Relaxed structures: Sn3MgO4

Biaxial strain was applied to Sn3MgO4 in the (001) plane. Positive strain is tensile. Indices refer to the conventional cell of the ordered crystal (Amm2). The atoms and the rest of the lattice relaxed, so that the only stress is the imposed one.

Sn3MgO4 (Amm2), -0.8% biaxial strain in the (001) plane, relaxed in PBE+D3(BJ) (VASP):
{"group": "Amm2", "cell": {"a": 3.875, "b": 7.487, "c": 9.456}, "sites": [["Mg", "2a", 0, 0, 0.6975], ["O", "2b", 0.5, 0, 0.2227], ["O", "2b", 0.5, 0, 0.7548], ["O", "4d", 0, 0.2408, 0.2446], ["Sn", "2a", 0, 0, 0.1102], ["Sn", "4e", 0.5, 0.2383, 0.3628]]}

Sn3MgO4 (Amm2), +0.8% biaxial strain in the (001) plane, relaxed in PBE+D3(BJ) (VASP):
{"group": "Amm2", "cell": {"a": 3.937, "b": 7.607, "c": 9.338}, "sites": [["Mg", "2a", 0, 0, 0.7017], ["O", "2b", 0.5, 0, 0.2238], ["O", "2b", 0.5, 0, 0.7521], ["O", "4d", 0, 0.2416, 0.244], ["Sn", "2a", 0, 0, 0.111], ["Sn", "4e", 0.5, 0.2395, 0.3617]]}

Sn3MgO4 (Amm2), +1.6% biaxial strain in the (001) plane, relaxed in PBE+D3(BJ) (VASP):
{"group": "Amm2", "cell": {"a": 3.968, "b": 7.668, "c": 9.267}, "sites": [["Mg", "2a", 0, 0, 0.7035], ["O", "2b", 0.5, 0, 0.2245], ["O", "2b", 0.5, 0, 0.7506], ["O", "4d", 0, 0.242, 0.2437], ["Sn", "2a", 0, 0, 0.1115], ["Sn", "4e", 0.5, 0.2403, 0.3613]]}

Sn3MgO4 (Amm2), +1.6% biaxial strain in the (001) plane, other dimensions held, relaxed in PBE+D3(BJ) (VASP):
{"group": "Amm2", "cell": {"a": 3.968, "b": 7.668, "c": 9.401}, "sites": [["Mg", "2a", 0, 0, 0.7044], ["O", "2b", 0.5, 0, 0.2242], ["O", "2b", 0.5, 0, 0.7516], ["O", "4d", 0, 0.242, 0.2437], ["Sn", "2a", 0, 0, 0.1126], ["Sn", "4e", 0.5, 0.2398, 0.3599]]}
